Relaxed structures: CSiO4

In CSiO4, every C atom was replaced by Zr or Sn. Each began in the structure of CSiO4, and the atoms and the lattice relaxed within its symmetry.

ZrSiO4 (P63mc), relaxed in PBEsol (VASP):
{"group": "P6_3mc", "cell": {"a": 5.84, "c": 9.511}, "sites": [["O", "2b", "1/3", "2/3", 0.2663], ["O", "6c", 0.0296, 0.5148, 0.4947], ["Si", "2b", "1/3", "2/3", 0.4376], ["Zr", "2b", "1/3", "2/3", 0.062]]}
